Relaxed structures: Cu2CdSnSSe3

In Cu2CdSnSSe3, a fraction x of the Sn atoms was replaced by Si. Every composition used one cell of 16 atoms with 2 of these sites, and the atoms and the lattice relaxed.

Cu2CdSnSSe3 (Cm), relaxed in PBEsol (VASP):
{"group": "Cm", "cell": {"a": 8.118, "b": 8.127, "c": 6.921, "beta": 125.6}, "sites": [["Cd", "2a", 0.0139, 0.5, 0.5206], ["Cu", "4b", 0.0005, 0.2359, 0.9995], ["S", "2a", 0.3999, 0.5, 0.7895], ["Se", "2a", 0.3927, 0, 0.8017], ["Se", "4b", 0.3632, 0.2531, 0.2272], ["Sn", "2a", 0.0015, 0, 0.5146]]}

Cu4Cd2SnSiS2Se6 (Cm), relaxed in PBEsol (VASP):
{"group": "Cm", "cell": {"a": 10.978, "b": 8.047, "c": 8.026, "beta": 90.45}, "sites": [["Cd", "2a", 0.2402, 0.5, 0.2508], ["Cd", "2a", 0.2419, 0, 0.7541], ["Cu", "4b", 0.0015, 0.2329, 0.0107], ["Cu", "4b", 0.4997, 0.2386, 0.4941], ["S", "2a", 0.1044, 0.5, 0.5019], ["S", "2a", 0.1162, 0, 0.0284], ["Se", "2a", 0.0974, 0.5, 0.9894], ["Se", "2a", 0.1088, 0, 0.4717], ["Se", "4b", 0.3716, 0.2262, 0.2491], ["Se", "4b", 0.3915, 0.2559, 0.7509], ["Si", "2a", 0.2396, 0, 0.2437], ["Sn", "2a", 0.243, 0.5, 0.7419]]}

Cu2CdSiSSe3 (Cm), relaxed in PBEsol (VASP):
{"group": "Cm", "cell": {"a": 7.942, "b": 7.967, "c": 6.622, "beta": 126.22}, "sites": [["Cd", "2a", 0.0121, 0.5, 0.5192], ["Cu", "4b", 0.0019, 0.2357, 0.9981], ["S", "2a", 0.4106, 0.5, 0.7687], ["Se", "2a", 0.3621, 0, 0.7852], ["Se", "4b", 0.3728, 0.275, 0.2464], ["Si", "2a", 0.0013, 0, 0.5178]]}
